Au6CuAl2 (C2/m)

The starting structure is a calculated one from the Alexandria database (agm003489161). Relaxed with r2SCAN (GPAW) in place of r2SCAN (VASP), this cell has proportions that differ by 2%, so its geometry is uncertain.

How was it computed?
We optimised the atoms and lattice with plane-wave r2SCAN in VASP, keeping the symmetry. For comparison we relaxed it with PBEsol (Quantum ESPRESSO) and the machine-learned potential MACE-MPA-0.

Computing times, on virtual CPUs of a shared Intel Xeon server
Method | k-points | One run
r2SCAN (VASP) | 8×8×5 | not given
r2SCAN (GPAW) | 8×8×5 | 4.9 min on 8 CPUs
PBEsol (Quantum ESPRESSO) | 8×8×5 | not given
v2-sregTM (VASP) | 8×8×5 | not given
HSE06 (VASP) | 8×8×6 | not given
MACE-MPA-0 | n/a | under 1 s on 1 CPU
One run is the wall time to compute the 9-atom cell from scratch, at fixed geometry with those k-points, plus any analysis of its bands, orbitals and charges, which differs between methods. HSE06 (VASP) takes its exact exchange from every second k-point along each axis.

The density of states is a broadened average over interpolated bands, and can be 20% or more from the value at the Fermi level itself.

Where are the atoms?
The crystal is monoclinic (C2/m). Its primitive cell in POSCAR format:
Au6CuAl2
1.0
-2.3609 -5.1163 0.0084
2.3609 -5.1163 0.0084
0 4.6535 6.0909
Al Cu Au
2 1 6
Direct
0.1278 0.1278 0.457
0.8722 0.8722 0.543
0 0 0
0.1812 0.1812 0.8566
0.8188 0.8188 0.1434
0.3164 0.3164 0.3418
0.6836 0.6836 0.6582
0.4577 0.4577 0.7915
0.5423 0.5423 0.2085

What does the calculation predict?
Property | Method and value
Formation energy (eV/atom) | r2SCAN gives −0.204, PBEsol gives −0.217, MACE-MPA-0 gives −0.203
Volume per atom (Å³) | r2SCAN gives 16.37, PBEsol gives 15.94, MACE-MPA-0 gives 16.93
Density of states at E_F (states/eV per atom) | r2SCAN gives 0.27, PBEsol gives 0.28

It has no band gap in r2SCAN. It has none in HSE06 either.

What is known of its stability?
At 0 K, MACE-MPA-0 finds almost no stiffness against one strain.